Crystal record: YbPd2Pt (P4/mmm)

This crystal was built from YbPt3 (Pm-3m) by replacing 66.7% of the Pt by Pd in an ordered pattern.

Structure relaxed by r2SCAN in our DFT code. Relaxed separately: the hybrid HSE06 (our DFT code), PBEsol (VASP) and LDA+SOC (our DFT code).

Computing times, on virtual CPUs of a shared AMD EPYC server
Method | k-points | One run
r2SCAN (our DFT code) | 10×10×10 | 70 s on 1 CPU
r2SCAN (VASP) | 10×10×10 | not given
PBEsol (VASP) | 10×10×10 | not given
LDA+SOC (our DFT code) | 10×10×10 | 1.9 min on 1 CPU
SCAN+rVV10 (VASP) | 10×10×10 | not given
r2SCAN+D3(BJ)-ATM (our DFT code) | 10×10×10 | 50 s on 1 CPU
HSE06 (our DFT code) | 8×8×8 | 3.2 min on 4 CPUs
One run is the wall time to compute the 4-atom cell from scratch, at fixed geometry with those k-points, plus any analysis of its bands, orbitals and charges, which differs between methods.

PBEsol: The 4f electrons are frozen in the core as in Yb2+, so there are no 4f levels or moments. PBEsol (VASP): With the Yb_2 pseudopotential, volumes can be far from those in all-electron runs with the same functional: YbO's is 5% smaller and YbF2's over 10% smaller, while YbS's is 4% larger. r2SCAN (VASP): With the Yb_2 pseudopotential, volumes can be far from those in all-electron runs with the same functional: YbO's is 5% smaller and YbF2's over 10% smaller, while YbS's is 4% larger. HSE06 tends to make a metal's bands too wide and its moments too large, so a GGA is often nearer to measurement. The density of states is a broadened average over interpolated bands, and can be 20% or more from the value at the Fermi level itself. The k-mesh alone can make changes of about 3% in the density of states, so its trend here is hardly resolved. A review of the runs doubts the density of states from r2SCAN (our DFT code), r2SCAN+D3(BJ)-ATM (our DFT code), HSE06 (our DFT code) and LDA+SOC (our DFT code), as the average over energy may be far from the value at the Fermi level itself, and can even change the other way.

The crystal is tetragonal (P4/mmm). Its primitive cell in extended XYZ format, in Å:
4
Lattice="4.1025 0 0 0 4.1025 0 0 0 4.0173" pbc="T T T"
Yb 0 0 0
Pd 0 2.051 2.009
Pd 2.051 0 2.009
Pt 2.051 2.051 0

At 0 K, PBEsol finds no imaginary vibration at the zone centre.

Property | Method and value
Formation energy (eV/atom) | r2SCAN gives −0.755, HSE06 gives −0.648, PBEsol gives −0.767, LDA+SOC gives −0.743
Volume per atom (Å³) | r2SCAN gives 16.90, HSE06 gives 17.28, PBEsol gives 15.85, LDA+SOC gives 15.91
Bulk modulus (GPa) | PBEsol gives 153
Density of states at E_F (states/eV per atom) | r2SCAN gives 4.48, HSE06 gives 1.08, PBEsol gives 0.95, LDA+SOC gives 4.39
Shear modulus (GPa) | PBEsol gives 60
Debye temperature from elasticity (K) | PBEsol gives 264
Highest phonon at Γ (cm⁻¹) | HSE06 gives 165, PBEsol gives 179

It has no band gap in r2SCAN. It has none in HSE06 either. In VASP, r2SCAN gives a formation energy of −0.855 eV/atom, a volume per atom of 16.36 Å³ and a density of states at E_F of 0.85 states/eV per atom. The machine-learned potential SevenNet-0 disagrees on the shear modulus, giving 35 GPa.